Computed properties of TaNbRu2 (Pmmm)

The starting structure is that of TaRu (P4/mmm), with half of the Ta replaced by Nb in one ordered arrangement.

Structure relaxed by PBE in the program VASP. Also run on that structure: LAK (VASP). Relaxed separately: the machine-learned potential MACE-MPA-0.

Computing times, on virtual CPUs of a shared server
Method | k-points | One run
PBE (VASP) | 12×11×6 | 99 s on 1 CPU
LAK (VASP) | 12×11×6 | 1.9 min on 2 CPUs
MACE-MPA-0 | n/a | under 1 s on 1 CPU
One run is the wall time to compute the 4-atom cell from scratch, at fixed geometry with those k-points, plus any analysis of its bands, orbitals and charges, which differs between methods.

A machine-learned potential finds that this structure, once disturbed, distorts and gains at least 47 meV per atom. The density of states is a broadened average over interpolated bands, and can be 20% or more from the value at the Fermi level itself. The Fermi velocity is from interpolated bands, which at times puts it 10 to 20% too low.

Orthorhombic, Pmmm (No. 47), with a = 3.060 Å, b = 3.403 Å, c = 6.134 Å
Nb 1f (1/2, 1/2, 0)
Ru 2q (0, 0, 0.252)
Ta 1h (1/2, 1/2, 1/2)

Property | Method and value
Formation energy (eV/atom) | PBE gives −0.252, MACE-MPA-0 gives −0.263
Volume per atom (Å³) | PBE gives 15.97, MACE-MPA-0 gives 16.03
Bulk modulus (GPa) | MACE-MPA-0 gives 214
Density of states at E_F (states/eV per atom) | PBE gives 1.11, LAK gives 0.98
Highest phonon at Γ (cm⁻¹) | PBE gives 207, MACE-MPA-0 gives 209
Mean Fermi velocity (10⁵ m/s) | PBE gives 4.0, LAK gives 4.4

It has no band gap in PBE, and the states at the Fermi level are mainly Ru d, Nb d and Ta d.

At 0 K, PBE finds no imaginary vibration at the zone centre, though MACE-MPA-0 finds it unstable, with imaginary vibration in a supercell of 16 atoms (down to 114i cm⁻¹).